Relaxed structures: CeLaRu4

In CeLaRu4, every Ru atom was replaced by Fe, Co, Cu or Os. Each began in the structure of CeLaRu4, and the atoms and the lattice relaxed within its symmetry.

CeLaOs4 (F-43m), relaxed in PBEsol (VASP):
{"group": "F-43m", "cell": {"a": 7.595}, "sites": [["Ce", "4d", 0.25, 0.25, 0.75], ["La", "4a", 0, 0, 0], ["Os", "16e", 0.1249, 0.1249, 0.3751]]}
